Relaxed structures: CdF2

A uniaxial stress strained CdF2 along [110]. Positive strain is tensile. The atoms and the rest of the lattice relaxed, so that the only stress is the imposed one.

CdF2 (Fm-3m), relaxed in vdW-DF-C09 (SIESTA):
{"group": "Fm-3m", "cell": {"a": 5.413}, "sites": [["Cd", "4a", 0, 0, 0], ["F", "8c", 0.25, 0.25, 0.25]]}

CdF2 (Fm-3m), -1.5% uniaxial strain along [110], relaxed in PBEsol (VASP):
{"group": "Immm", "cell": {"a": 3.758, "b": 3.852, "c": 5.409}, "sites": [["Cd", "2a", 0, 0, 0], ["F", "4j", 0, 0.5, 0.2485]]}

CdF2 (Fm-3m), -1.5% uniaxial strain along [110], relaxed in vdW-DF-C09 (SIESTA):
{"group": "Immm", "cell": {"a": 3.77, "b": 3.862, "c": 5.423}, "sites": [["Cd", "2a", 0, 0, 0], ["F", "4j", 0, 0.5, 0.2487]]}

CdF2 (Fm-3m), -3% uniaxial strain along [110], relaxed in PBEsol (VASP):
{"group": "Immm", "cell": {"a": 3.701, "b": 3.891, "c": 5.424}, "sites": [["Cd", "2a", 0, 0, 0], ["F", "4j", 0, 0.5, 0.2469]]}

CdF2 (Fm-3m), -3% uniaxial strain along [110], relaxed in vdW-DF-C09 (SIESTA):
{"group": "Immm", "cell": {"a": 3.713, "b": 3.904, "c": 5.436}, "sites": [["Cd", "2a", 0, 0, 0], ["F", "4j", 0, 0.5, 0.2467]]}

CdF2 (Fm-3m), -4.5% uniaxial strain along [110], relaxed in PBEsol (VASP):
{"group": "Immm", "cell": {"a": 3.644, "b": 3.929, "c": 5.442}, "sites": [["Cd", "2a", 0, 0, 0], ["F", "4j", 0, 0.5, 0.2451]]}

CdF2 (Fm-3m), -4.5% uniaxial strain along [110], relaxed in vdW-DF-C09 (SIESTA):
{"group": "Immm", "cell": {"a": 3.656, "b": 3.943, "c": 5.452}, "sites": [["Cd", "2a", 0, 0, 0], ["F", "4j", 0, 0.5, 0.2444]]}

CdF2 (Fm-3m), -4.5% uniaxial strain along [110], other dimensions held, relaxed in PBEsol (VASP):
{"group": "Immm", "cell": {"a": 3.644, "b": 3.816, "c": 5.396}, "sites": [["Cd", "2a", 0, 0, 0], ["F", "4j", 0, 0.5, 0.246]]}

CdF2 (Fm-3m), -4.5% uniaxial strain along [110], other dimensions held, relaxed in vdW-DF-C09 (SIESTA):
{"group": "Immm", "cell": {"a": 3.656, "b": 3.828, "c": 5.413}, "sites": [["Cd", "2a", 0, 0, 0], ["F", "4j", 0, 0.5, 0.2455]]}
